Tetragonal SrPdGa3 from first principles

SrPdGa3 was derived from SrPdAl3 (I4mm) by replacing Al by Ga.

Method
r2SCAN: meta-GGA DFT (our DFT code), gave the structure
HSE06: hybrid DFT (our DFT code), relaxed for itself

Computing times, on virtual CPUs of a shared AMD EPYC server
Method | k-points | One run
r2SCAN (our DFT code) | 9×9×9 | 58 s on 1 CPU
r2SCAN+rVV10 (our DFT code) | 9×9×9 | 37 s on 1 CPU
r2SCAN-L (VASP) | 9×9×9 | not given
HSE06 (our DFT code) | 7×7×7 | 65 s on 4 CPUs
One run is the wall time to compute the 5-atom cell from scratch, at fixed geometry with those k-points, plus any analysis of its bands, orbitals and charges, which differs between methods.

The plasma energy is the unscreened one, from the bands' slopes on the Fermi surface, which was sampled on a fine grid of its own, and not on the k-mesh. It is not the plasmon's energy, which is shifted by transitions between bands. Among metals that have been measured, Drude fits to optical data mostly come within 10% of such values for simple and noble metals. They are up to about 40% lower for transition metals and their compounds, and lower still for strongly correlated ones. The mean over directions is a root mean square. The resistivity is only the part that phonons cause in a perfect, ordered crystal, by the Boltzmann equation with harmonic phonons and no thermal expansion. In tests, half of 74 compounds measured 1.1 to 2 times r2SCAN's value, or 1.2 to 2.1 times PBEsol's, in part from their defects. A quarter measured more, carbides often several times as much, and a few about a third less than was computed. The mean over directions is the inverse of the mean conductivity, and is near a polycrystal's value. HSE06 tends to make a metal's bands too wide and its moments too large, so a GGA is often nearer to measurement.

Structure
Tetragonal, I4mm (No. 107), with a = 4.359 Å, c = 10.754 Å
Ga 2a (0, 0, 0.3924), 4b (0, 1/2, 0.2489)
Sr 2a (0, 0, 0.9985)
Pd 2a (0, 0, 0.6279)

Properties
Property | r2SCAN | HSE06
Formation energy (eV/atom) | −0.632 | −0.648
Volume per atom (Å³) | 20.44 | 20.68
Resistivity from phonons at 300 K (mean over directions), in μΩ cm | 16.8 | n/a
Drude plasma energy (mean over directions), in eV | 5.84 | n/a

It has no band gap in r2SCAN. It has none in HSE06 either.

Stability
At 0 K, r2SCAN finds no imaginary vibration in a supercell of 135 atoms.